Magnetic moments of MgMnAlO4 (Imma)

The starting structure is that of ZnFeGaO4 (Imma), with Fe replaced by Mn, Zn replaced by Mg, and Ga replaced by Al.

Method
VASP relaxed the atoms and the lattice in PBE+U, with PBE PAW potentials (O, Mg, Al, Mn_pv), a 520 eV cutoff, Gaussian smearing of 0.05 eV, U = 3.9 eV on Mn d and 5×5×5 k-points along the computed cell's own vectors. r2SCAN was run once at that geometry, with no U, from the same starting spins. The spins are collinear and spin–orbit coupling is left out, so no moment has an orbital part. An atom's moment is the part within a sphere round it, so the atoms' moments needn't add up to the cell's. In a test, such moments on V to Ni lay typically 0.2 to 0.4 μB from measured ordered moments. In a test, a search of spin orders like the one below ended with antiparallel spins for three in four known antiferromagnets, and with parallel ones for seven in eight ferromagnets.

Computing times, on virtual CPUs of a shared server
Method | k-points | Work | Runs | Total CPU time
PBE+U (VASP) | 5×5×5 | 1 cell of 14 atoms, relaxed | 8 | 2.2 h
r2SCAN (VASP) | 5×5×5 | 1 cell of 14 atoms, fixed geometry | 1 | 14 min
A total includes any relaxation, mostly from another method's geometry, and further runs for band edges, spin states, other properties or references, whose cells and meshes can differ.

The PBE+U formation energy is against the pure elements, each relaxed by the same method but with no U on Mn. It includes the fitted corrections of Wang et al. (2021) that the Materials Project uses: −0.687 eV for each O and −1.668 eV for each Mn. In a test on known compounds, such values lay typically 0.05 eV per atom from measured enthalpies, and over 0.18 in one case of ten. It doesn't show whether the crystal is stable against other compounds.

Structure
The crystal is orthorhombic (Imma). Its 14-atom cell in POSCAR format:
MgMnAlO4
1.0
-2.8683 2.9077 4.3846
2.8683 -2.9077 4.3846
2.8683 2.9077 -4.3846
O Mg Al Mn
8 2 2 2
Direct
0.2717 0.7516 0.9798
0.2717 0.2919 0.5202
0.7283 0.2484 0.0202
0.7283 0.7081 0.4798
0.281 0.7505 0.5304
0.7201 0.7505 0.9696
0.719 0.2495 0.4696
0.2799 0.2495 0.0304
0.1264 0.8764 0.25
0.8736 0.1236 0.75
0.5 0.5 0.5
0.5 0 0
0.5 0.5 0
0 0.5 0.5

Spin moments in μB, in the same order of atoms:
PBE+U: 0.00 0.00 0.00 0.00 −0.04 0.04 −0.04 0.04 0.00 0.00 0.00 0.00 3.84 −3.84
r2SCAN: 0.00 0.00 0.00 0.00 −0.06 0.06 −0.06 0.06 0.00 0.00 0.00 0.00 3.71 −3.71

Results
Net spin moment of the 14-atom cell: PBE+U gives 0.00 μB, r2SCAN gives 0.00 μB
Formation energy: PBE+U gives −2.840 eV/atom
Volume: PBE+U gives 10.45 Å³ per atom

In PBE+U the state given has antiparallel spins that cancel, and a gap at the computed k-points. Its spins started with sizes of 5 μB on Mn. The crystal was first relaxed from a start with parallel spins, and two other patterns of signs were then tried at that geometry. The lower lay 32 meV per atom of Mn below the first state, so it was relaxed in its turn and is the one given. The first had parallel spins, with a net moment of 8.00 μB for this cell. An order that wasn't tried may lie lower. The relaxation kept the symmetry of the atoms and their starting spins. Any distortions of under 0.02 Å were then averaged out.